Relaxed structures: Ba2LiInO4

The amount of La in Ba2LiInO4 was varied, by putting it in place of one Ba atom in cells of 32 and 16 atoms. In each cell the atoms and the lattice relaxed.

Ba2LiInO4 (P4/mmm), relaxed in PBEsol (VASP):
{"group": "P4/mmm", "cell": {"a": 4.175, "c": 8.131}, "sites": [["Ba", "2h", 0.5, 0.5, 0.2248], ["In", "1a", 0, 0, 0], ["Li", "1b", 0, 0, 0.5], ["O", "2f", 0, 0.5, 0], ["O", "2g", 0, 0, 0.283]]}

La substituting for Ba in Ba2LiInO4 (P4/mmm), 12.5% La, relaxed in PBEsol (VASP):
{"group": "I4mm", "cell": {"a": 8.34, "c": 16.215}, "sites": [["Ba", "2a", 0, 0, 0.1356], ["Ba", "2a", 0, 0, 0.3616], ["Ba", "2a", 0, 0, 0.8703], ["Ba", "4b", 0, 0.5, 0.1343], ["Ba", "4b", 0, 0.5, 0.3629], ["In", "8c", 0.2495, 0.2495, 0.7513], ["La", "2a", 0, 0, 0.6499], ["Li", "8c", 0.231, 0.231, 0.5007], ["O", "8c", 0.2089, 0.2089, 0.6104], ["O", "8c", 0.2342, 0.2342, 0.3902], ["O", "8d", 0, 0.2432, 0.7595], ["O", "8d", 0, 0.2506, 0.235]]}

La substituting for Ba in Ba2LiInO4 (P4/mmm), 25% La, relaxed in PBEsol (VASP):
16
Lattice="4.172 4.1843 -0.0134 4.172 -4.1843 0.0134 -4.172 0.0261 -8.1255" pbc="T T T"
In 0.034 0.053 -8.06
In 4.114 0.053 -8.06
O -2.098 -0.192 -7.96
Ba 2.074 -2.079 -6.183
Ba 2.074 2.048 -6.187
O 0.239 0.052 -5.855
O 3.909 0.052 -5.855
Li 0.029 -0.012 -4.043
Li 4.119 -0.012 -4.043
O 0.409 -0.241 -2.268
O 3.739 -0.241 -2.268
Ba 2.074 2.092 -1.882
La 2.074 -1.738 -1.684
O 6.246 0.386 -0.397
O 4.363 -2.072 -0.021
O 3.957 2.112 -0.034
